Relaxed structures: Ag2Al7

Films of Ag2Al7 with (11-20) faces were cut to different thicknesses. Each has the bulk's composition, and bare surfaces. Indices refer to the conventional cell of the ordered crystal (P-31m). On the cubic axes of the simpler crystal in which Al and Ag aren't told apart, (11-20) is of the type {211}. The in-plane lattice was held at the bulk's, and all atoms relaxed.

Ag2Al7 (P-31m), relaxed in PBEsol (GPAW):
{"group": "P-31m", "cell": {"a": 5.017, "c": 6.731}, "sites": [["Ag", "2c", "1/3", "2/3", 0], ["Al", "1a", 0, 0, 0], ["Al", "6k", 0, 0.3346, 0.3353]]}

The (11-20) surface of Ag2Al7 (P-31m), 5.1 Å film, relaxed in r2SCAN (VASP):
18
Lattice="6.7434 0 0 0 8.665 0 0 0 17.2528" pbc="T T F"
Al 1.895 2.911 6.812
Al 1.895 5.754 6.812
Al 1.863 0 7.064
Ag 6.456 1.538 7.275
Ag 6.456 7.127 7.275
Al 4.272 2.863 7.747
Al 6.512 4.333 7.691
Al 4.272 5.802 7.747
Al 4.358 0 7.836
Al 2.386 4.333 9.417
Al 2.471 1.47 9.505
Al 2.471 7.195 9.505
Al 0.231 0 9.562
Ag 0.287 2.795 9.978
Ag 0.287 5.87 9.978
Al 4.88 4.333 10.189
Al 4.848 1.422 10.44
Al 4.848 7.243 10.44

The (11-20) surface of Ag2Al7 (P-31m), 5.1 Å film, relaxed in PBEsol (GPAW):
18
Lattice="6.7308 0 0 0 8.6898 0 0 0 17.2528" pbc="T T F"
Al 1.879 2.916 6.79
Al 1.879 5.773 6.79
Al 1.85 0 7.025
Ag 6.446 1.535 7.314
Ag 6.446 7.155 7.314
Al 4.259 2.874 7.738
Al 6.495 4.345 7.689
Al 4.259 5.816 7.738
Al 4.344 0 7.803
Al 2.387 4.345 9.45
Al 2.472 1.471 9.515
Al 2.472 7.219 9.515
Al 0.236 0 9.564
Ag 0.284 2.81 9.939
Ag 0.284 5.88 9.939
Al 4.881 4.345 10.227
Al 4.852 1.428 10.463
Al 4.852 7.261 10.463

The (11-20) surface of Ag2Al7 (P-31m), 7.6 Å film, relaxed in r2SCAN (VASP):
27
Lattice="6.7434 0 0 0 8.665 0 0 0 19.7956" pbc="T T F"
Al 2.075 0 6.795
Al 2.09 2.897 6.771
Al 2.09 5.768 6.771
Ag 6.635 1.476 7.39
Ag 6.635 7.189 7.39
Al 6.637 4.333 7.479
Al 4.431 0 8.053
Al 4.413 2.892 8.115
Al 4.413 5.773 8.115
Al 2.235 1.419 9.222
Al 2.228 4.333 9.221
Al 2.235 7.246 9.222
Al 0 0 9.898
Ag 0 2.878 9.898
Ag 0 5.787 9.898
Al 4.509 1.419 10.573
Al 4.515 4.333 10.575
Al 4.509 7.246 10.573
Al 2.312 0 11.743
Al 2.33 2.892 11.68
Al 2.33 5.773 11.68
Al 0.107 4.333 12.316
Ag 0.108 1.476 12.406
Ag 0.108 7.189 12.406
Al 4.668 0 13
Al 4.653 2.897 13.024
Al 4.653 5.768 13.024

The (11-20) surface of Ag2Al7 (P-31m), 7.6 Å film, relaxed in PBEsol (GPAW):
27
Lattice="6.7308 0 0 0 8.6898 0 0 0 19.7956" pbc="T T F"
Al 2.102 2.901 6.735
Al 2.102 5.789 6.735
Al 2.07 0 6.758
Ag 6.651 1.475 7.422
Ag 6.651 7.215 7.422
Al 6.64 4.345 7.473
Al 4.438 0 8.014
Al 4.423 2.893 8.099
Al 4.423 5.797 8.099
Al 2.225 1.428 9.213
Al 2.223 4.345 9.219
Al 2.225 7.262 9.213
Al 0 0 9.898
Ag 0 2.899 9.898
Ag 0 5.791 9.898
Al 4.505 1.428 10.582
Al 4.508 4.345 10.577
Al 4.505 7.262 10.582
Al 2.307 2.893 11.697
Al 2.307 5.797 11.697
Al 2.292 0 11.782
Al 0.09 4.345 12.323
Ag 0.08 1.475 12.373
Ag 0.08 7.215 12.373
Al 4.661 0 13.037
Al 4.629 2.901 13.061
Al 4.629 5.789 13.061

The (11-20) surface of Ag2Al7 (P-31m), 10.2 Å film, relaxed in r2SCAN (VASP):
36
Lattice="6.7434 0 0 0 8.665 0 0 0 22.3383" pbc="T T F"
Al 2.2 2.942 6.748
Al 2.2 5.723 6.748
Al 2.163 0 6.791
Ag 6.731 1.502 7.453
Al 6.71 4.333 7.529
Ag 6.731 7.163 7.453
Al 4.502 0 8.052
Al 4.485 2.894 8.168
Al 4.485 5.771 8.168
Al 2.272 1.452 9.198
Al 2.27 4.333 9.214
Al 2.272 7.213 9.198
Al 6.742 0 9.866
Ag 0.011 2.905 9.989
Ag 0.011 5.76 9.989
Al 4.497 1.43 10.664
Al 4.502 4.333 10.692
Al 4.497 7.235 10.664
Al 2.242 0 11.647
Al 2.246 2.903 11.674
Al 2.246 5.762 11.674
Ag 6.732 1.428 12.349
Ag 6.732 7.237 12.349
Al 0.001 4.333 12.473
Al 4.474 0 13.125
Al 4.471 2.881 13.14
Al 4.471 5.784 13.14
Al 2.258 1.439 14.17
Al 2.258 7.226 14.17
Al 2.241 4.333 14.286
Al 0.033 0 14.809
Ag 0.013 2.83 14.885
Ag 0.013 5.835 14.885
Al 4.581 4.333 15.547
Al 4.544 1.39 15.59
Al 4.544 7.275 15.59

The (11-20) surface of Ag2Al7 (P-31m), 10.2 Å film, relaxed in PBEsol (GPAW):
36
Lattice="6.7308 0 0 0 8.6898 0 0 0 22.3383" pbc="T T F"
Al 2.201 2.946 6.722
Al 2.201 5.744 6.722
Al 2.143 0 6.766
Ag 0.004 1.502 7.473
Al 6.707 4.345 7.525
Ag 0.004 7.188 7.473
Al 4.506 0 7.99
Al 4.49 2.892 8.146
Al 4.49 5.798 8.146
Al 2.264 1.456 9.192
Al 2.263 4.345 9.212
Al 2.264 7.234 9.192
Al 6.724 0 9.873
Ag 0.01 2.914 9.989
Ag 0.01 5.776 9.989
Al 4.495 1.434 10.663
Al 4.505 4.345 10.684
Al 4.495 7.255 10.663
Al 2.225 0 11.655
Al 2.236 2.91 11.675
Al 2.236 5.779 11.675
Ag 6.721 1.431 12.349
Ag 6.721 7.259 12.349
Al 0.007 4.345 12.465
Al 4.468 0 13.126
Al 4.466 2.889 13.146
Al 4.466 5.801 13.146
Al 2.241 1.453 14.193
Al 2.241 7.237 14.193
Al 2.225 4.345 14.348
Al 0.024 0 14.813
Ag 6.727 2.843 14.865
Ag 6.727 5.847 14.865
Al 4.53 1.399 15.616
Al 4.588 4.345 15.572
Al 4.53 7.29 15.616
